Crystal record: BaSiSb2O8 (C2/m)

This crystal was derived from BaSiP2O8 (C2/m) by replacing P by Sb.

We optimised the atoms and lattice with plane-wave HSE06 in VASP, keeping the symmetry. We then ran RPA@r2SCAN (VASP) on the result. For comparison we relaxed it with r2SCAN (VASP).

Computing times, on virtual CPUs of a shared Intel Xeon server
Method | k-points | One run
HSE06 (VASP) | 4×4×2 | 6.4 min on 16 CPUs
r2SCAN (VASP) | 6×6×4 | 3.8 min on 2 CPUs
mBJ (VASP) | 6×6×4 | 5.2 min on 2 CPUs
DD-r2SCANH (VASP) | 4×4×2 | 3.5 min on 16 CPUs
RPA@r2SCAN (VASP) | n/a | 1.7 h on 16 CPUs
HSE06+BSE (VASP) | 6×6×3 | 18 min on 16 CPUs
One run is the wall time to compute the 12-atom cell from scratch, at fixed geometry with those k-points, plus any analysis of its bands, orbitals and charges, which differs between methods. One run of DD-r2SCANH (VASP) leaves out the run for its permittivity. Semilocal runs correct the energies, forces and stresses of HSE06 (VASP) for a coarse k-mesh, and a single run's time leaves them out. The time of a method with +BSE in its name includes its semilocal bands and screening, but not the run whose gap it borrows. The RPA's time for a cell covers about twenty starts of its program, on the primitive cell and several k-meshes, which count as one run.

Spin-orbit coupling is left out of the properties listed below, though the crystal holds Sb. The RPA's numerical error is about 5 meV per atom in a crystal with a clear gap and 15 in one without, or at times three times that, so it doesn't resolve smaller differences. The HSE06 k-mesh is coarse, which can put its gap about 0.05 eV off.

Method | Band gap (eV) | Formation energy (eV/atom) | Volume per atom (Å³) | Harmonic-mean electron mass (m_e)
HSE06 | 3.82 | −1.912 | 14.80 | n/a
r2SCAN | 2.53 | −2.062 | 14.60 | 0.449
RPA@r2SCAN | n/a | −2.045 | n/a | n/a

In HSE06 the gap is indirect; the conduction edge is mainly O p and Sb s. mBJ in the program VASP disagrees on the harmonic-mean electron mass, giving 0.632 m_e. The hybrid DD-r2SCANH in the program VASP disagrees on the band gap, giving 5.17 eV. Excitons were added by the Bethe-Salpeter equation (HSE06+BSE, in VASP), on r2SCAN bands moved rigidly to the gap of HSE06. In tests, such excitons' binding energies lay 10 to 90% above those of published calculations. The ions are held still. In a polar crystal their screening weakens the real binding, at times severalfold if it is well under 1 eV. The equation's k-mesh and limited bands can put its refractive index 5% off, or 10% near the absorption edge. HSE06's gap is often 1 to 3 eV too narrow in a wide-gap crystal, and about 1 eV in a thin film, which puts the excitons too low by as much, and an index up to 15% too high. In HSE06+BSE, the lowest direct exciton's binding energy is 0.91 eV, the lowest bright exciton's energy is 3.08 eV and the mean refractive index at 589 nm is 1.94. The binding energy counts from the smallest direct gap, and that exciton is bright.

At 0 K, the machine-learned potential SevenNet-0 finds no imaginary vibration in a supercell of 48 atoms.

The crystal is monoclinic (C2/m). Its primitive cell in POSCAR format:
BaSiSb2O8
1.0
2.0824 -4.5282 0.0634
4.9836 0.0666 0.0634
-0.4576 0.2889 7.8126
O Si Sb Ba
8 1 2 1
Direct
0.2095 0.2095 0.4997
0.7905 0.7905 0.5003
0.3098 0.3098 0.9086
0.6902 0.6902 0.0914
0.7676 0.2237 0.334
0.2324 0.7763 0.666
0.7763 0.2324 0.666
0.2237 0.7676 0.334
0 0 0.5
0.3631 0.3631 0.6825
0.6369 0.6369 0.3175
0 0 0